Tetragonal KAgMnS2 from first principles

This crystal was modelled from KCuMnS2 (I-4m2; itself made from KLiMnS2 by substitution) by replacing Cu by Ag.

The geometry is from PBEsol (VASP, 520 eV cutoff) under symmetry constraints. Values from the machine-learned potential PET-OMat-S follow a separate relaxation.

Computing times, on virtual CPUs of a shared server
Method | k-points | One run
PBEsol (VASP) | 7×7×7 | 4.3 min on 1 CPU
PET-OMat-S | n/a | under 1 s on 1 CPU
One run is the wall time to compute the 5-atom cell from scratch, at fixed geometry with those k-points, plus any analysis of its bands, orbitals and charges, which differs between methods.

The formation energy's elemental references include antiferromagnetic fcc Mn and the S8 molecule. Bulk KAgMnS2 was computed with parallel spins. At its relaxed geometry under PBEsol, one antiparallel start ends about 170 meV per magnetic atom lower, so the moment, gap and stability given are not the ground state's.

The crystal is tetragonal (I-4m2). Its primitive cell in POSCAR format:
KAgMnS2
1.0
0 -4.0509 0
-4.0509 0 0
2.0254 -2.0254 -6.6499
S K Mn Ag
2 1 1 1
Direct
0.639 0.361 0.722
0.361 0.639 0.278
0 0 0
0.25 0.25 0.5
0.75 0.75 0.5

At 0 K, PBEsol finds no imaginary vibration at the zone centre, though PET-OMat-S finds a vibration that is very soft or unstable.

Property | Method and value
Band gap (eV) | PBEsol gives 0.66
Formation energy (eV/atom) | PBEsol gives −0.610, PET-OMat-S gives −0.651
Spin moment per atom (μB) | PBEsol gives 1.00
Volume per atom (Å³) | PBEsol gives 21.82, PET-OMat-S gives 23.49
Bulk modulus (GPa) | PBEsol gives 34, PET-OMat-S gives 28
Harmonic-mean electron mass (m_e) | PBEsol gives 1.770
Harmonic-mean hole mass (m_e) | PBEsol gives 1.64
Shear modulus (GPa) | PBEsol gives 13, PET-OMat-S gives 8
Debye temperature from elasticity (K) | PBEsol gives 217, PET-OMat-S gives 168
Highest TO phonon at Γ (cm⁻¹) | PBEsol gives 265, PET-OMat-S gives 249

In PBEsol the valence edge is mainly S p and Mn d.